Monoclinic Ta2PtPd4 from first principles

The starting structure is a calculated one from the Alexandria database (agm006039472).

We optimised the atoms and lattice with plane-wave r2SCAN in our DFT code, keeping the symmetry. We then ran the hybrid HSE06 (our DFT code) and the hybrid HSEsol+SOC (our DFT code) on the result. For comparison we relaxed it with PBEsol+SOC (our DFT code).

Computing times, on virtual CPUs of a shared AMD EPYC server
Method | k-points | One run
r2SCAN (our DFT code) | 10×10×6 | 1.7 min on 1 CPU
r2SCAN (VASP) | 10×10×6 | not given
PBEsol+SOC (our DFT code) | 10×10×6 | 78 s on 2 CPUs
TM (VASP) | 10×10×6 | not given
r2SCAN+SOC (our DFT code) | 10×10×6 | 68 s on 4 CPUs
HSE06 (our DFT code) | 10×10×6 | 42 s on 12 CPUs
HSEsol+SOC (our DFT code) | 10×10×6 | 3.8 min on 16 CPUs
One run is the wall time to compute the 7-atom cell from scratch, at fixed geometry with those k-points, plus any analysis of its bands, orbitals and charges, which differs between methods.

HSE06 tends to make a metal's bands too wide and its moments too large, so a GGA is often nearer to measurement. HSEsol+SOC tends to make a metal's bands too wide and its moments too large, so a GGA is often nearer to measurement. HSEsol is HSE06's screened hybrid on PBEsol in place of PBE. The density of states is a broadened average over interpolated bands, and can be 20% or more from the value at the Fermi level itself.

The crystal is monoclinic (C2/m). Its primitive cell in JSON:
{"lattice_angstrom": [[4.5063, -1.8931, -0.0017], [4.5063, 1.8931, -0.0017], [-0.6867, 0.0, 6.3525]], "species": ["Pd", "Pd", "Pd", "Pd", "Ta", "Ta", "Pt"], "fractional": [[0.1373, 0.1373, 0.4306], [0.8627, 0.8627, 0.5694], [0.2856, 0.2856, 0.8565], [0.7144, 0.7144, 0.1435], [0.4225, 0.4225, 0.2726], [0.5775, 0.5775, 0.7274], [0.0, 0.0, 0.0]]}

Formation energy (eV/atom): r2SCAN gives −0.519, PBEsol+SOC gives −0.528
Volume per atom (Å³): r2SCAN gives 15.48, PBEsol+SOC gives 15.21
Density of states at E_F (states/eV per atom): r2SCAN gives 0.48, HSE06 gives 0.34, HSEsol+SOC gives 0.35, PBEsol+SOC gives 0.54

It has no band gap in r2SCAN, and the states at the Fermi level are mainly Ta d and Pd d. It has none in HSE06 or HSEsol+SOC either. The force field EAM has no result, as its cell changes shape by over a third as it relaxes.

At 0 K, the machine-learned potential MACE-MPA-0 finds no imaginary vibration in a supercell of 56 atoms.